Monoclinic Ga3Al2AsP3Sb from first principles

This crystal was built from Ga3Al2P4Sb (Imm2; itself made from GaP by substitution) by replacing 25% of the P by As in an ordered pattern.

Method
We optimised the atoms and lattice with plane-wave HSE06 in VASP, keeping the symmetry. For comparison we relaxed it with r2SCAN (VASP) and the machine-learned potential MACE-MPA-0+D3(BJ).

Computing times, on virtual CPUs of a shared AMD EPYC server
Method | k-points | One run
HSE06 (VASP) | 2×2×2 | 6.8 min on 16 CPUs
r2SCAN (VASP) | 4×4×4 | 3.1 min on 8 CPUs
TASK (VASP) | 4×4×4 | 4.2 min on 4 CPUs
B1WC (VASP) | 2×2×2 | 3.5 min on 16 CPUs
G0W0@r2SCAN (VASP) | 2×2×2 | 20 min on 16 CPUs
evGW0@PBEsol (VASP) | 2×2×2 | 50 min on 16 CPUs
MACE-MPA-0+D3(BJ) | n/a | under 1 s on 1 CPU
One run is the wall time to compute the 20-atom cell from scratch, at fixed geometry with those k-points, plus any analysis of its bands, orbitals and charges, which differs between methods. Semilocal runs correct the energies, forces and stresses of HSE06 (VASP) for a coarse k-mesh, and a single run's time leaves them out.

Spin-orbit coupling is left out of the properties listed below, though the crystal holds Sb. The formation energy's elemental references include orthorhombic P. The HSE06 k-mesh is coarse, which can put its gap about 0.1 eV off.

Structure
Monoclinic, C2 (No. 5), with a = 5.643 Å, b = 28.248 Å, c = 5.643 Å, β = 90.0°
Al 4c (0.246, 0.6558, 0.254), 4c (0.258, 0.4416, 0.241)
As 2a (0, 0.1067, 0), 2b (0, 0.3939, 1/2)
P 2b (0, 0.6079, 1/2), 2a (0, 0.8922, 0), 2a (0, 0.2972, 0), 2b (0, 0.7967, 1/2), 2a (0, 0.7028, 0), 2b (0, 0.2024, 1/2)
Ga 4c (0.248, 0.2498, 0.250), 4c (0.258, 0.0585, 0.258), 4c (0.246, 0.8439, 0.247)
Sb 2a (0, 0.5005, 0), 2b (0, 0.0004, 1/2)

Properties
Band gap (eV): HSE06 gives 1.55, r2SCAN gives 1.12
Formation energy (eV/atom): HSE06 gives −0.473, r2SCAN gives −0.470, MACE-MPA-0+D3(BJ) gives −0.351
Volume per atom (Å³): HSE06 gives 22.49, r2SCAN gives 22.40, MACE-MPA-0+D3(BJ) gives 22.20
Bulk modulus (GPa): MACE-MPA-0+D3(BJ) gives 82

In HSE06 the gap is direct in this ordered cell. The self-consistent evGW0@PBEsol in the program VASP gives a band gap of 1.49 eV.

Stability
At 0 K, MACE-MPA-0+D3(BJ) finds no imaginary vibration in a supercell of 80 atoms.